Relaxed structures: Zn2PBr

The amount of Se in a sheet of Zn2PBr was varied, by putting it in place of one P atom in cells of 36 and 16 atoms. In each cell the atoms and the in-plane lattice relaxed.

A sheet of Zn2PBr, relaxed in PBEsol (GPAW):
4
Lattice="3.9576 0 0 -1.9788 3.4274 0 0 0 16.682" pbc="T T F"
Br 1.979 1.142 6.508
Zn 0 2.285 7.812
Zn 1.979 1.142 10.134
P 0 2.285 10.062

Se substituting for P in a sheet of Zn2PBr, 11.1% Se, spin-polarized, relaxed in PBEsol (GPAW):
36
Lattice="11.9512 0 0 -5.9756 10.3501 0 0 0 16.682" pbc="T T F"
Br 2.087 1.095 6.528
Br 5.976 1.138 6.529
Br 9.864 1.095 6.528
Br 3.992 4.605 6.55
Br 7.96 4.605 6.55
Br 0 4.71 6.528
Br 5.976 8.041 6.55
Br -1.981 8.056 6.529
Br 1.981 8.056 6.529
Zn 0 2.3 7.527
Zn 4.014 2.293 7.797
Zn 7.937 2.293 7.797
Zn -2.001 5.78 7.797
Zn 2.001 5.78 7.797
Zn 5.976 5.75 7.809
Zn -3.963 9.177 7.797
Zn 0 9.2 7.805
Zn 3.963 9.177 7.797
Se 0 2.3 9.947
Zn 2.123 1.075 10.136
Zn 9.829 1.075 10.136
P 4.01 2.323 10.067
P 7.942 2.323 10.067
Zn 0 4.751 10.136
P -2.025 5.761 10.067
P 2.025 5.761 10.067
P 5.976 5.75 10.073
P -3.991 9.166 10.067
P 0 9.2 10.07
P 3.991 9.166 10.067
Zn 5.976 1.138 10.166
Zn 3.998 4.608 10.164
Zn 7.953 4.608 10.164
Zn 5.976 8.034 10.164
Zn -1.981 8.056 10.166
Zn 1.981 8.056 10.166

Se substituting for P in a sheet of Zn2PBr, 25% Se, relaxed in PBEsol (GPAW):
16
Lattice="8.048 0 0 -4.024 6.9698 0 0 0 16.682" pbc="T T F"
Br 2.038 1.146 6.575
Br 6.01 1.146 6.575
Br 4.024 4.647 6.563
Br 0 4.677 6.575
Zn 0 2.323 7.568
Zn 4.024 2.343 7.776
Zn -2.029 5.798 7.776
Zn 2.029 5.798 7.776
Se 0 2.323 9.988
P 4.024 2.359 10.07
P -2.043 5.79 10.07
P 2.043 5.79 10.07
Zn 2.132 1.092 10.162
Zn 5.916 1.092 10.162
Zn 4.024 4.647 10.195
Zn 0 4.785 10.162
